Crystal record: K2SeSO8 (P1)

This crystal was modelled from KSO4 (P-1) by replacing 50% of the S by Se in an ordered pattern.

Method
r2SCAN: meta-GGA DFT (our DFT code), gave the structure
HSE06: hybrid DFT (our DFT code), relaxed for itself
PBEsol: plane-wave DFT (our DFT code), relaxed for itself

Computing times, on virtual CPUs of a shared AMD EPYC server
Method | k-points | One run
r2SCAN (our DFT code) | 5×5×4 | 2.1 min on 1 CPU
PBEsol (our DFT code) | 5×5×4 | 90 s on 1 CPU
rSCAN (GPAW) | 5×5×4 | not given
HSE06 (our DFT code) | 5×5×4 | 2.6 min on 2 CPUs
PBE0 (our DFT code) | 3×3×2 | 73 s on 1 CPU
One run is the wall time to compute the 12-atom cell from scratch, at fixed geometry with those k-points, plus any analysis of its bands, orbitals and charges, which differs between methods. Semilocal runs correct the energies, forces and stresses of PBE0 (our DFT code) for a coarse k-mesh, and a single run's time leaves them out.

The formation energy's elemental references include the S8 molecule. A review of the runs doubts the band gap from PBE0 (our DFT code), as the step to a band edge, which was taken from another method's bands, may not hold here.

Structure
The crystal is triclinic (P1). Its primitive cell in POSCAR format:
K2SeSO8
1.0
5.1769 0.031 -0.0509
-0.1519 5.7661 -0.1009
-1.8072 -1.9574 6.5467
O Se S K
8 1 1 2
Direct
0.2372 0.0881 0.8683
0.7583 0.9028 0.1541
0.2545 0.4034 0.6409
0.7403 0.6304 0.3621
0.3329 0.6755 0.1157
0.716 0.3101 0.8806
0.4117 0.9445 0.5472
0.5532 0.0298 0.4198
0.4038 0.2171 0.7567
0.5998 0.7826 0.2454
0.1051 0.3159 0.2289
0.8873 0.6997 0.7803

K has 7 O at 2.67 to 3.18 Å; Se has 4 O at 1.61 to 1.84 Å; S has 4 O at 1.44 to 1.67 Å.

Properties
Property | r2SCAN | HSE06 | PBEsol
Band gap (eV) | 4.37 | 6.00 | 3.54
Formation energy (eV/atom) | −1.303 | −1.220 | −1.282
Volume per atom (Å³) | 16.16 | 17.39 | 16.72
Mean static permittivity | n/a | n/a | 5.6
Bulk modulus (GPa) | n/a | n/a | 16
Harmonic-mean electron mass (m_e) | 2.586 | n/a | n/a

In r2SCAN the gap is nearly direct; the valence edge is mainly O p; the conduction edge is mainly O p.

Stability
At 0 K, r2SCAN finds no imaginary vibration at the zone centre.